Sc8Fe2InGa5 (I4/mmm)

This crystal was derived from Sc4FeGa3 (P4/mmm) by replacing 16.7% of the Ga by In in an ordered pattern.

We optimised the atoms and lattice with plane-wave r2SCAN in our DFT code, keeping the symmetry. We then ran the hybrid HSE06 (our DFT code) on the result. For comparison we relaxed it with PBEsol (our DFT code) and the machine-learned potential PET-OMat-S.

Computing times, on virtual CPUs of a shared AMD EPYC server
Method | k-points | One run
r2SCAN (our DFT code) | 7×7×7 | 2.2 min on 1 CPU
r2SCAN (VASP) | 7×7×7 | not given
PBEsol (our DFT code) | 7×7×7 | 88 s on 1 CPU
MS1 (VASP) | 7×7×7 | not given
r2SCAN+rVV10 (our DFT code) | 7×7×7 | 47 s on 2 CPUs
HSE06 (our DFT code) | 7×7×7 | 87 s on 16 CPUs
PET-OMat-S | n/a | under 1 s on 1 CPU
One run is the wall time to compute the 16-atom cell from scratch, at fixed geometry with those k-points, plus any analysis of its bands, orbitals and charges, which differs between methods.

The properties listed below are for a state with no moment on Fe. HSE06 tends to make a metal's bands too wide and its moments too large, so a GGA is often nearer to measurement. The density of states is a broadened average over interpolated bands, and can be 20% or more from the value at the Fermi level itself.

The crystal is tetragonal, I4/mmm (No. 139), with a = 4.593 Å, c = 27.500 Å. Its sites are Sc 8g (0, 1/2, 0.1970), 8g (0, 1/2, 0.0705); Fe 4e (0, 0, 0.2500); In 2b (0, 0, 1/2); Ga 2a (0, 0, 0), 4e (0, 0, 0.3653), 4e (0, 0, 0.1348).

Formation energy (eV/atom): r2SCAN gives −0.480, PBEsol gives −0.519, PET-OMat-S gives −0.472
Volume per atom (Å³): r2SCAN gives 18.13, PBEsol gives 17.62, PET-OMat-S gives 18.49
Bulk modulus (GPa): PBEsol gives 94, PET-OMat-S gives 83
Density of states within 0.4 eV of E_F (states/eV per atom): r2SCAN gives 0.41, HSE06 gives 0.28, PBEsol gives 0.52
Shear modulus (GPa): PBEsol gives 52, PET-OMat-S gives 44
Debye temperature from elasticity (K): PBEsol gives 393, PET-OMat-S gives 362

It has no band gap in r2SCAN, and the states at the Fermi level are mainly Sc d. It has none in HSE06 either.

At 0 K, PBEsol finds no imaginary vibration at the zone centre. Its r2SCAN energy of mixing from Sc4FeGa3 and Sc4FeIn3 in the P4/mmm structure is +13 meV/atom.